Relaxed structures: Fe

The outermost plane of Fe on both faces of a (0001) film of Fe was replaced by Co, Ni or Ru. The film has 5 atoms in its cell. They relaxed, at the in-plane lattice that an earlier step gave it.

A (0001) film of Fe, about 10 Å thick, relaxed in PBEsol (GPAW) (doubtful):
5
Lattice="2.4294 0 0 -1.2147 2.104 0 0 0 20.6794" pbc="T T F"
Fe 1.215 0.701 6.518
Fe 0 1.403 8.391
Fe 1.215 0.701 10.34
Fe 0 1.403 12.289
Fe 1.215 0.701 14.162

A (0001) film of Fe, about 10 Å thick, with Co for the outermost Fe, spin-polarized, relaxed in PBEsol (GPAW) (doubtful):
5
Lattice="2.4294 0 0 -1.2147 2.104 0 0 0 20.5795" pbc="T T F"
Co 1.215 0.701 6.396
Fe 0 1.403 8.338
Fe 1.215 0.701 10.29
Fe 0 1.403 12.242
Co 1.215 0.701 14.183

A (0001) film of Fe, about 10 Å thick, with Ni for the outermost Fe, spin-polarized, relaxed in PBEsol (GPAW) (doubtful):
5
Lattice="2.4294 0 0 -1.2147 2.104 0 0 0 20.5795" pbc="T T F"
Ni 1.215 0.701 6.335
Fe 0 1.403 8.319
Fe 1.215 0.701 10.29
Fe 0 1.403 12.26
Ni 1.215 0.701 14.245

A (0001) film of Fe, about 10 Å thick, with Ru for the outermost Fe, spin-polarized, relaxed in PBEsol (GPAW):
5
Lattice="2.4294 0 0 -1.2147 2.104 0 0 0 20.5795" pbc="T T F"
Ru 1.215 0.701 6.288
Fe 0 1.403 8.353
Fe 1.215 0.701 10.29
Fe 0 1.403 12.227
Ru 1.215 0.701 14.292
